Relaxed structures: LiCrBr4

Sheets with different numbers of (100) layers were taken from layered LiCrBr4, stacked as in the bulk. Indices refer to the conventional cell of the ordered crystal (P2/m). On the hexagonal axes of the simpler crystal in which Li and Cr aren't told apart, (100) is of the type {0001}. Each sheet stands free in vacuum, and its atoms and in-plane lattice relaxed.

LiCrBr4 (P2/m), spin-polarized, relaxed in rVV10 (our DFT code):
{"group": "P2/m", "cell": {"a": 6.019, "b": 3.738, "c": 6.558, "beta": 90.14}, "sites": [["Br", "2m", 0.2406, 0, 0.6534], ["Br", "2n", 0.2432, 0.5, 0.1867], ["Cr", "1f", 0, 0.5, 0.5], ["Li", "1a", 0, 0, 0]]}

LiCrBr4 (P2/m), spin-polarized, relaxed in vdW-DF-C09 (SIESTA):
{"group": "P2/m", "cell": {"a": 5.911, "b": 3.669, "c": 6.46, "beta": 90.21}, "sites": [["Br", "2m", 0.2424, 0, 0.3481], ["Br", "2n", 0.2482, 0.5, 0.8122], ["Cr", "1f", 0, 0.5, 0.5], ["Li", "1a", 0, 0, 0]]}

A sheet of LiCrBr4 (P2/m), 1 layer, spin-polarized, relaxed in r2SCAN+rVV10 (our DFT code):
6
Lattice="6.5369 0 0 0 3.6924 0 0 0 15.9274" pbc="T T F"
Br 2.293 0 6.513
Br 5.304 1.846 6.539
Li 0 0 7.964
Cr 3.268 1.846 7.964
Br 4.244 0 9.414
Br 1.233 1.846 9.389

A sheet of LiCrBr4 (P2/m), 1 layer, spin-polarized, relaxed in rVV10 (our DFT code):
6
Lattice="6.5795 0 0 0 3.7317 0 0 0 15.9274" pbc="T T F"
Br 2.305 0 6.494
Br 5.347 1.866 6.52
Li 0 0 7.964
Cr 3.29 1.866 7.964
Br 4.274 0 9.434
Br 1.232 1.866 9.407

A sheet of LiCrBr4 (P2/m), 1 layer, spin-polarized, relaxed in vdW-DF-C09 (SIESTA):
6
Lattice="6.4583 0 0 0 3.6575 0 0 0 15.9274" pbc="T T F"
Br 2.257 0 6.512
Br 5.233 1.829 6.511
Li 0 0 7.964
Cr 3.229 1.829 7.964
Br 4.202 0 9.416
Br 1.225 1.829 9.417

A sheet of LiCrBr4 (P2/m), 2 layers, spin-polarized, relaxed in r2SCAN+rVV10 (our DFT code):
12
Lattice="6.5242 0 0 0 3.6931 0 0 0 21.9467" pbc="T T F"
Br 2.293 0 6.486
Br 5.309 1.847 6.502
Li 0.008 0 7.931
Cr 3.279 1.847 7.933
Br 4.257 0 9.372
Br 1.24 1.847 9.371
Br 2.251 0 12.575
Br 5.268 1.847 12.576
Li 6.5 0 14.016
Cr 3.229 1.847 14.014
Br 1.199 1.847 15.445
Br 4.215 0 15.461

A sheet of LiCrBr4 (P2/m), 2 layers, spin-polarized, relaxed in rVV10 (our DFT code):
12
Lattice="6.5667 0 0 0 3.7346 0 0 0 21.9467" pbc="T T F"
Br 2.315 0 6.491
Br 5.363 1.867 6.506
Li 0.019 0 7.949
Cr 3.312 1.867 7.957
Br 4.3 0 9.411
Br 1.247 1.867 9.413
Br 2.25 0 12.536
Br 5.303 1.867 12.533
Li 6.531 0 13.998
Cr 3.238 1.867 13.99
Br 1.187 1.867 15.441
Br 4.236 0 15.456

A sheet of LiCrBr4 (P2/m), 2 layers, spin-polarized, relaxed in vdW-DF-C09 (SIESTA):
12
Lattice="6.4575 0 0 0 3.6637 0 0 0 21.9467" pbc="T T F"
Br 2.248 0 6.568
Br 5.233 1.832 6.559
Li 6.453 0 8.013
Cr 3.234 1.832 8.016
Br 4.206 0 9.454
Br 1.218 1.832 9.48
Br 2.235 0 12.493
Br 5.224 1.832 12.467
Li 6.445 0 13.934
Cr 3.207 1.832 13.931
Br 4.193 0 15.379
Br 1.208 1.832 15.388

A sheet of LiCrBr4 (P2/m), 3 layers, spin-polarized, relaxed in r2SCAN+rVV10 (our DFT code):
18
Lattice="6.5195 0 0 0 3.6936 0 0 0 27.9661" pbc="T T F"
Br 2.304 0 6.466
Br 5.319 1.847 6.481
Li 0.022 0 7.909
Cr 3.29 1.847 7.912
Br 4.267 0 9.351
Br 1.251 1.847 9.351
Br 2.256 0 12.548
Br 5.279 1.847 12.541
Li 6.503 0 13.983
Cr 3.244 1.847 13.983
Br 4.231 0 15.419
Br 1.208 1.847 15.425
Br 2.22 0 18.615
Br 5.236 1.847 18.615
Li 6.465 0 20.057
Cr 3.197 1.847 20.054
Br 4.183 0 21.5
Br 1.168 1.847 21.485

A sheet of LiCrBr4 (P2/m), 3 layers, spin-polarized, relaxed in rVV10 (our DFT code):
18
Lattice="6.5635 0 0 0 3.7358 0 0 0 27.9661" pbc="T T F"
Br 2.338 0 6.489
Br 5.386 1.868 6.504
Li 0.044 0 7.947
Cr 3.335 1.868 7.955
Br 4.322 0 9.409
Br 1.27 1.868 9.411
Br 2.266 0 12.532
Br 5.326 1.868 12.522
Li 6.547 0 13.983
Cr 3.265 1.868 13.983
Br 4.265 0 15.434
Br 1.205 1.868 15.444
Br 2.209 0 18.557
Br 5.26 1.868 18.555
Li 6.487 0 20.019
Cr 3.196 1.868 20.011
Br 4.193 0 21.477
Br 1.145 1.868 21.462

A sheet of LiCrBr4 (P2/m), 3 layers, spin-polarized, relaxed in vdW-DF-C09 (SIESTA):
18
Lattice="6.4576 0 0 0 3.666 0 0 0 27.9661" pbc="T T F"
Br 2.244 0 6.622
Br 5.228 1.833 6.613
Li 6.449 0 8.065
Cr 3.229 1.833 8.07
Br 4.201 0 9.507
Br 1.212 1.833 9.533
Br 2.227 0 12.549
Br 5.225 1.833 12.516
Li 6.442 0 13.983
Cr 3.213 1.833 13.983
Br 4.198 0 15.417
Br 1.201 1.833 15.45
Br 5.213 1.833 18.433
Br 2.225 0 18.459
Li 6.434 0 19.901
Cr 3.197 1.833 19.896
Br 4.182 0 21.344
Br 1.197 1.833 21.353
